Orthorhombic Sc10Bi5Sb3Te2 from first principles

This crystal was modelled from Sc5Bi4Se (I4/mmm) by replacing Se by Te, then replacing 37.5% of the Bi by Sb in an ordered pattern.

How was it computed?
Structure relaxed by r2SCAN in the program VASP. Relaxed separately: PBEsol (VASP) and the machine-learned potential PET-OMat-S.

Computing times, on virtual CPUs of a shared Intel Xeon server
Method | k-points | One run
r2SCAN (VASP) | 5×5×5 | 7 min on 16 CPUs
PBEsol (VASP) | 5×5×5 | 2.9 min on 16 CPUs
PET-OMat-S | n/a | under 1 s on 1 CPU
One run is the wall time to compute the 20-atom cell from scratch, at fixed geometry with those k-points, plus any analysis of its bands, orbitals and charges, which differs between methods.

The density of states is a broadened average over interpolated bands, and can be 20% or more from the value at the Fermi level itself.

What does the calculation predict?
Property | Method and value
Formation energy (eV/atom) | r2SCAN gives −1.038, PBEsol gives −0.904, PET-OMat-S gives −0.832
Volume per atom (Å³) | r2SCAN gives 26.36, PBEsol gives 25.34, PET-OMat-S gives 26.55
Bulk modulus (GPa) | PET-OMat-S gives 60
Density of states within 0.4 eV of E_F (states/eV per atom) | r2SCAN gives 0.32, PBEsol gives 0.33

It has no band gap in r2SCAN, and the states at the Fermi level are mainly Sc d.

What is known of its stability?
At 0 K, PET-OMat-S finds no imaginary vibration in a supercell of 80 atoms.

Where are the atoms?
data_Sc10Bi5Sb3Te2
_symmetry_space_group_name_H-M 'Amm2'
_symmetry_Int_Tables_number 38
_cell_length_a 5.952
_cell_length_b 5.952
_cell_length_c 29.767
_cell_angle_alpha 90
_cell_angle_beta 90
_cell_angle_gamma 90
loop_
_atom_site_label
_atom_site_fract_x
_atom_site_fract_y
_atom_site_fract_z
Sc1 0 0 0.0016
Sc2 0.5 0 0.4986
Sc3 0 0 0.1985
Sc4 0.5 0 0.7014
Sc5 0.5 0 0.3017
Sc6 0 0 0.8004
Sc7 0 0 0.3995
Sc8 0.5 0 0.8983
Sc9 0.5 0 0.1001
Sc10 0 0 0.5999
Te1 0 0 0.4999
Te2 0.5 0 0.9995
Sb1 0 0 0.0993
Bi1 0.5 0 0.5993
Sb2 0.5 0 0.4007
Bi2 0 0 0.9013
Bi3 0 0 0.2997
Sb3 0.5 0 0.8002
Bi4 0.5 0 0.2003
Bi5 0 0 0.6999